Relaxed structures: WMoGe2Si2

In WMoGe2Si2, every Mo atom was replaced by V, Nb or Ta. Each began in the structure of WMoGe2Si2, and the atoms and the lattice relaxed within its symmetry.

WMoGe2Si2 (Cm), relaxed in r2SCAN:
{"group": "Cm", "cell": {"a": 8.63, "b": 3.263, "c": 6.544, "beta": 112.24}, "sites": [["Ge", "2a", 0.1655, 0.5, 0.8396], ["Ge", "2a", 0.3344, 0, 0.6611], ["Mo", "2a", 0.0015, 0, 0.0072], ["Si", "2a", 0.1614, 0.5, 0.324], ["Si", "2a", 0.3387, 0, 0.1757], ["W", "2a", 0.4984, 0.5, 0.4924]]}

WMoGe2Si2 (Cm), relaxed in PBEsol:
{"group": "Cm", "cell": {"a": 8.626, "b": 3.248, "c": 6.513, "beta": 112.14}, "sites": [["Ge", "2a", 0.1657, 0.5, 0.8394], ["Ge", "2a", 0.3343, 0, 0.6619], ["Mo", "2a", 0.0014, 0, 0.0071], ["Si", "2a", 0.1621, 0.5, 0.3246], ["Si", "2a", 0.338, 0, 0.1747], ["W", "2a", 0.4985, 0.5, 0.4924]]}

WVGe2Si2 (Cm), relaxed in PBEsol:
{"group": "Cm", "cell": {"a": 8.589, "b": 3.221, "c": 6.435, "beta": 111.92}, "sites": [["Ge", "2a", 0.1659, 0.5, 0.8454], ["Ge", "2a", 0.3354, 0, 0.6679], ["Si", "2a", 0.1613, 0.5, 0.3195], ["Si", "2a", 0.3382, 0, 0.1702], ["V", "2a", 0.0002, 0, 0.006], ["W", "2a", 0.499, 0.5, 0.491]]}

WNbGe2Si2 (Cm), relaxed in r2SCAN:
{"group": "Cm", "cell": {"a": 8.785, "b": 3.299, "c": 6.613, "beta": 111.95}, "sites": [["Ge", "2a", 0.1663, 0.5, 0.835], ["Ge", "2a", 0.3342, 0, 0.6588], ["Nb", "2a", 0.0003, 0, 0.0055], ["Si", "2a", 0.1627, 0.5, 0.3296], ["Si", "2a", 0.3376, 0, 0.18], ["W", "2a", 0.4989, 0.5, 0.4912]]}

WNbGe2Si2 (Cm), relaxed in PBEsol:
{"group": "Cm", "cell": {"a": 8.776, "b": 3.281, "c": 6.578, "beta": 111.87}, "sites": [["Ge", "2a", 0.1665, 0.5, 0.8355], ["Ge", "2a", 0.3342, 0, 0.6597], ["Nb", "2a", 0.0002, 0, 0.0053], ["Si", "2a", 0.1631, 0.5, 0.3296], ["Si", "2a", 0.337, 0, 0.1785], ["W", "2a", 0.499, 0.5, 0.4915]]}

WTaGe2Si2 (Cm), relaxed in r2SCAN:
{"group": "Cm", "cell": {"a": 8.766, "b": 3.297, "c": 6.605, "beta": 112.0}, "sites": [["Ge", "2a", 0.1666, 0.5, 0.8353], ["Ge", "2a", 0.3342, 0, 0.6588], ["Si", "2a", 0.1629, 0.5, 0.33], ["Si", "2a", 0.3371, 0, 0.179], ["Ta", "2a", 0.0004, 0, 0.0059], ["W", "2a", 0.4989, 0.5, 0.491]]}
